Relaxed structures: SnSb2S2Te2

In SnSb2S2Te2, one Te atom in 8 (3-fold site) was replaced by P, As or Se. All runs used one cell of 28 atoms, in which the atoms and the lattice relaxed.

P substituting for Te (3-fold site) in SnSb2S2Te2 (R3m), 1 in 8, relaxed in rev-vdW-DF2 (VASP):
{"group": "R3m", "cell": {"a": 8.218, "c": 39.23}, "sites": [["P", "3a", 0, 0, 0.1382], ["S", "3a", 0, 0, 0.2862], ["S", "3a", 0, 0, 0.8689], ["S", "9b", 0.0018, 0.5009, 0.8682], ["S", "9b", 0.1686, 0.3373, 0.6197], ["Sb", "3a", 0, 0, 0.4317], ["Sb", "3a", 0, 0, 0.9895], ["Sb", "9b", 0.1674, 0.3349, 0.3254], ["Sb", "9b", 0.1765, 0.353, 0.7685], ["Sn", "3a", 0, 0, 0.5695], ["Sn", "9b", 0.1684, 0.3368, 0.9032], ["Te", "3a", 0, 0, 0.7067], ["Te", "9b", 0.0012, 0.5006, 0.707], ["Te", "9b", 0.0032, 0.5016, 0.1445]]}

As substituting for Te (3-fold site) in SnSb2S2Te2 (R3m), 1 in 8, relaxed in rev-vdW-DF2 (VASP):
{"group": "R3m", "cell": {"a": 8.243, "c": 39.151}, "sites": [["As", "3a", 0, 0, 0.1419], ["S", "3a", 0, 0, 0.2861], ["S", "3a", 0, 0, 0.8688], ["S", "9b", 0.0019, 0.501, 0.8682], ["S", "9b", 0.1687, 0.3373, 0.6195], ["Sb", "3a", 0, 0, 0.4312], ["Sb", "3a", 0, 0, 0.9893], ["Sb", "9b", 0.1672, 0.3345, 0.3253], ["Sb", "9b", 0.1744, 0.3488, 0.7684], ["Sn", "3a", 0, 0, 0.5694], ["Sn", "9b", 0.168, 0.336, 0.9033], ["Te", "3a", 0, 0, 0.7063], ["Te", "9b", 0.0015, 0.5007, 0.7067], ["Te", "9b", 0.0027, 0.5014, 0.1441]]}

Se substituting for Te (3-fold site) in SnSb2S2Te2 (R3m), 1 in 8, relaxed in rev-vdW-DF2 (VASP):
{"group": "R3m", "cell": {"a": 8.286, "c": 39.246}, "sites": [["S", "3a", 0, 0, 0.1306], ["S", "3a", 0, 0, 0.7113], ["S", "9b", 0.168, 0.3361, 0.4642], ["S", "9b", 0.1681, 0.3361, 0.0445], ["Sb", "3a", 0, 0, 0.0077], ["Sb", "3a", 0, 0, 0.5677], ["Sb", "9b", 0.0013, 0.5006, 0.0086], ["Sb", "9b", 0.005, 0.5025, 0.5689], ["Se", "3a", 0, 0, 0.8635], ["Sn", "3a", 0, 0, 0.4304], ["Sn", "9b", 0.002, 0.501, 0.4305], ["Te", "3a", 0, 0, 0.291], ["Te", "9b", 0.0004, 0.5002, 0.2922], ["Te", "9b", 0.0007, 0.5003, 0.8571]]}
